Ba2Mn7F18 (P-1)

The starting structure is that of Ba2Zn7F18 (P-1), with Zn replaced by Mn.

VASP relaxed the atoms and the lattice in PBE+U, with PBE PAW potentials (F, Mn_pv, Ba_sv_GW), a 520 eV cutoff, Gaussian smearing of 0.05 eV, U = 3.9 eV on Mn d and 4×3×3 k-points along the computed cell's own vectors. r2SCAN was run once at that geometry, with no U, from the same starting spins. The spins are collinear and spin–orbit coupling is left out, so no moment has an orbital part. An atom's moment is the part within a sphere round it, so the atoms' moments needn't add up to the cell's. In a test, such moments on V to Ni lay typically 0.2 to 0.4 μB from measured ordered moments. In a test, a search of spin orders like the one below ended with antiparallel spins for three in four known antiferromagnets, and with parallel ones for seven in eight ferromagnets.

Computing times, on virtual CPUs of a shared Intel Xeon server
Method | k-points | Work | Runs | Total CPU time
PBE+U (VASP) | 4×3×3 | 1 cell of 27 atoms, relaxed | 6 | 8.9 h
r2SCAN (VASP) | 4×3×3 | 1 cell of 27 atoms, fixed geometry | 1 | 2.7 h
A total includes any relaxation, mostly from another method's geometry, and further runs for band edges, spin states, other properties or references, whose cells and meshes can differ.

The PBE+U formation energy is against the pure elements, each relaxed by the same method but with no U on Mn. It includes the fitted corrections of Wang et al. (2021) that the Materials Project uses: −0.462 eV for each F and −1.668 eV for each Mn. In a test on known compounds, such values lay typically 0.05 eV per atom from measured enthalpies, and over 0.18 in one case of ten. It doesn't show whether the crystal is stable against other compounds.

The crystal is triclinic (P-1). Its 27-atom cell in extended XYZ format, in Å:
27
Lattice="7.3235 0.015 -0.0408 -3.358 6.8655 -0.0255 -0.4474 -0.8971 7.8351" pbc="T T T"
F 1.595 3.485 2.511
F 1.923 2.498 5.257
F -2.116 4.424 7.171
F 5.634 1.559 0.598
F 1.643 6.221 4.315
F 1.875 -0.237 3.454
F 4.206 4.432 4.392
F -0.688 1.551 3.377
F 3.66 5.815 1.785
F -0.142 0.168 5.983
F 1.934 4.883 6.838
F 1.584 1.1 0.931
F -1.266 3.971 2.298
F 4.784 2.012 5.47
F 0.519 6.266 1.479
F 2.999 -0.283 6.29
F 3.339 3.354 0.116
F 0.179 2.629 7.653
Mn -0.224 -0.449 3.918
Mn -1.548 5.834 1.346
Mn 5.066 0.149 6.423
Mn 3.56 3.584 6.209
Mn -0.042 2.4 1.56
Mn 1.968 4.889 0.943
Mn 1.55 1.094 6.826
Ba -0.286 4.247 4.872
Ba 3.804 1.736 2.897

Spin moments in μB, in the same order of atoms:
PBE+U: 0.04 0.04 0.00 0.00 −0.04 −0.04 0.00 0.00 −0.01 −0.01 0.02 0.02 0.00 0.00 0.00 0.00 0.05 0.05 −4.67 −4.67 −4.67 4.66 4.66 4.67 4.67 0.00 0.00
r2SCAN: 0.06 0.06 0.00 0.00 −0.05 −0.05 0.00 0.00 −0.02 −0.02 0.03 0.03 0.00 0.00 0.00 0.00 0.07 0.07 −4.62 −4.61 −4.61 4.60 4.60 4.61 4.61 0.00 0.00

Net spin moment of the 27-atom cell: PBE+U gives 5.00 μB, r2SCAN gives 5.00 μB
Formation energy: PBE+U gives −3.232 eV/atom
Volume: PBE+U gives 14.59 Å³ per atom

In PBE+U the state given has antiparallel spins that don't cancel, and a gap at the computed k-points. Its spins started with sizes of 5 μB on Mn. The crystal was first relaxed from a start with parallel spins, and two other patterns of signs were then tried at that geometry. The lower lay 11 meV per atom of Mn below the first state, so it was relaxed in its turn and is the one given. The first had parallel spins, with a net moment of 35.00 μB for this cell. An order that wasn't tried may lie lower. The relaxation kept the symmetry of the atoms and their starting spins. Any distortions of under 0.02 Å were then averaged out.